Relaxed structures: PdAu4In

Films of PdAu4In with (100) faces were cut to different thicknesses. Each has the bulk's composition, and bare surfaces. Indices refer to the conventional cell of the ordered crystal (C2/m). The in-plane lattice was held at the bulk's, and all atoms relaxed.

The (100) surface of PdAu4In (C2/m), 4.3 Å film, relaxed in r2SCAN:
6
Lattice="4.158 0 0 0 5.7565 0 0 0 15.8839" pbc="T T F"
Au 0 2.623 6.515
Au 0 5.497 6.515
In 2.079 1.182 7.942
Pd 2.079 4.06 7.942
Au 0 2.623 9.369
Au 0 5.497 9.369

The (100) surface of PdAu4In (C2/m), 4.3 Å film, relaxed in PBEsol:
6
Lattice="4.1251 0 0 0 5.7073 0 0 0 15.8839" pbc="T T F"
Au 0 2.604 6.533
Au 0 5.446 6.533
In 2.063 1.172 7.942
Pd 2.063 4.025 7.942
Au 0 2.604 9.351
Au 0 5.446 9.351

The (100) surface of PdAu4In (C2/m), 8.7 Å film, relaxed in r2SCAN:
12
Lattice="4.158 0 0 0 5.7565 0 0 0 20.2328" pbc="T T F"
Au 0 2.646 6.573
Au 0 5.434 6.597
In 2.079 1.151 7.693
Pd 2.079 4.048 7.948
Au 0 2.524 9.41
Au 0 5.356 9.53
Au 2.079 1.067 10.702
Au 2.079 3.899 10.822
Pd 0 2.375 12.284
In 0 5.272 12.54
Au 2.079 0.99 13.636
Au 2.079 3.778 13.66

The (100) surface of PdAu4In (C2/m), 8.7 Å film, relaxed in PBEsol:
12
Lattice="4.1251 0 0 0 5.7073 0 0 0 20.2328" pbc="T T F"
Au 0 2.606 6.611
Au 0 5.372 6.627
In 2.063 1.127 7.742
Pd 2.063 3.995 7.967
Au 0 2.5 9.424
Au 0 5.314 9.512
Au 2.063 1.054 10.721
Au 2.063 3.868 10.809
Pd 0 2.374 12.266
In 0 5.242 12.491
Au 2.063 0.997 13.606
Au 2.063 3.763 13.622

The (100) surface of PdAu4In (C2/m), 13.0 Å film, relaxed in r2SCAN:
18
Lattice="4.158 0 0 0 5.7565 0 0 0 24.5816" pbc="T T F"
Au 0 2.579 6.581
Au 0 5.36 6.56
In 2.079 1.083 7.691
Pd 2.079 3.972 8
Au 0 2.455 9.421
Au 0 5.309 9.431
Au 2.079 0.988 10.771
Au 2.079 3.818 10.898
Pd 0 2.364 12.291
In 0 5.242 12.291
Au 2.079 0.909 13.683
Au 2.079 3.739 13.81
Au 0 2.272 15.161
Au 0 5.175 15.15
Pd 2.079 0.755 16.581
In 2.079 3.644 16.891
Au 0 2.148 18.001
Au 0 5.124 18.022

The (100) surface of PdAu4In (C2/m), 13.0 Å film, relaxed in PBEsol:
18
Lattice="4.1251 0 0 0 5.7073 0 0 0 24.5816" pbc="T T F"
Au 0 2.553 6.634
Au 0 5.311 6.612
In 2.063 1.069 7.749
Pd 2.063 3.931 8.034
Au 0 2.434 9.446
Au 0 5.264 9.453
Au 2.063 0.981 10.795
Au 2.063 3.788 10.898
Pd 0 2.343 12.291
In 0 5.197 12.291
Au 2.063 0.899 13.684
Au 2.063 3.705 13.787
Au 0 2.252 15.136
Au 0 5.13 15.129
Pd 2.063 0.755 16.548
In 2.063 3.618 16.833
Au 0 2.133 17.948
Au 0 5.083 17.969

The (100) surface of PdAu4In (C2/m), 17.4 Å film, relaxed in r2SCAN:
24
Lattice="4.158 0 0 0 5.7565 0 0 0 28.9305" pbc="T T F"
Au 0 5.371 6.521
Au 0 2.588 6.556
In 2.079 1.088 7.658
Pd 2.079 3.985 7.939
Au 0 2.463 9.406
Au 0 5.316 9.404
Au 2.079 0.989 10.747
Au 2.079 3.819 10.837
Pd 0 2.331 12.315
In 0 5.217 12.29
Au 2.079 0.863 13.682
Au 2.079 3.694 13.728
Au 0 2.167 15.249
Au 0 5.093 15.202
Pd 2.079 0.699 16.615
In 2.079 3.57 16.641
Au 0 4.968 18.093
Au 0 2.042 18.183
Au 2.079 0.568 19.525
Au 2.079 3.471 19.527
Pd 0 4.802 20.992
In 0 1.943 21.272
Au 2.079 0.442 22.374
Au 2.079 3.416 22.41

The (100) surface of PdAu4In (C2/m), 17.4 Å film, relaxed in PBEsol:
24
Lattice="4.1251 0 0 0 5.7073 0 0 0 28.9305" pbc="T T F"
Au 0 2.526 6.638
Au 0 5.286 6.6
In 2.063 1.04 7.75
Pd 2.063 3.91 8
Au 0 5.251 9.447
Au 0 2.42 9.457
Au 2.063 0.966 10.798
Au 2.063 3.775 10.862
Pd 0 2.309 12.332
In 0 5.165 12.307
Au 2.063 0.851 13.698
Au 2.063 3.657 13.736
Au 0 2.154 15.232
Au 0 5.055 15.195
Pd 2.063 0.696 16.599
In 2.063 3.546 16.624
Au 0 2.038 18.133
Au 0 4.937 18.069
Au 2.063 0.584 19.473
Au 2.063 3.461 19.483
Pd 0 4.801 20.931
In 0 1.965 21.181
Au 2.063 0.479 22.292
Au 2.063 3.426 22.331
